Relaxed structures: Pu2Ni2Sn

Films of Pu2Ni2Sn with (100) faces were cut to different thicknesses. Each has the bulk's composition, and bare surfaces. The in-plane lattice was held at the bulk's, and all atoms relaxed.

Pu2Ni2Sn (P4/mbm), spin-polarized, not the ground state, relaxed in PBEsol:
{"group": "P4/mbm", "cell": {"a": 7.039, "c": 3.789}, "sites": [["Ni", "4h", 0.1242, 0.3758, 0.5], ["Pu", "4g", 0.1744, 0.6744, 0], ["Sn", "2b", 0, 0, 0.5]]}

Pu2Ni2Sn (P4/mbm), spin-polarized, not the ground state, relaxed in r2SCAN:
{"group": "P4/mbm", "cell": {"a": 7.333, "c": 3.729}, "sites": [["Ni", "4h", 0.1202, 0.3798, 0.5], ["Pu", "4g", 0.1798, 0.6798, 0], ["Sn", "2b", 0, 0, 0.5]]}

The (100) surface of Pu2Ni2Sn (P4/mbm), 3.5 Å film, spin-polarized, not the ground state, relaxed in PBEsol:
5
Lattice="7.039 0 0 0 3.789 0 0 0 15.4553" pbc="T T F"
Pu 5.987 0 6.43
Ni 1.062 1.895 7.223
Sn 3.519 1.895 7.728
Ni 5.977 1.895 8.233
Pu 1.052 0 9.026

The (100) surface of Pu2Ni2Sn (P4/mbm), 7.0 Å film, spin-polarized, not the ground state, relaxed in PBEsol:
10
Lattice="7.039 0 0 0 3.789 0 0 0 18.9748" pbc="T T F"
Pu 5.926 0 6.621
Ni 0.872 1.895 7.119
Sn 3.476 1.895 7.594
Ni 6.105 1.895 8.692
Pu 1.219 0 8.988
Pu 4.739 0 9.987
Ni 2.585 1.895 10.283
Sn 6.995 1.895 11.381
Ni 4.392 1.895 11.855
Pu 2.406 0 12.353

The (100) surface of Pu2Ni2Sn (P4/mbm), 10.6 Å film, spin-polarized, not the ground state, relaxed in PBEsol:
15
Lattice="7.039 0 0 0 3.789 0 0 0 22.4942" pbc="T T F"
Pu 6.011 0 6.601
Ni 0.96 1.895 7.126
Sn 3.558 1.895 7.616
Ni 6.143 1.895 8.631
Pu 1.312 0 8.991
Pu 4.748 0 10.019
Ni 2.684 1.895 10.334
Sn 0 1.895 11.247
Ni 4.355 1.895 12.161
Pu 2.291 0 12.475
Pu 5.727 0 13.504
Ni 0.896 1.895 13.863
Sn 3.481 1.895 14.878
Ni 6.079 1.895 15.368
Pu 1.028 0 15.893
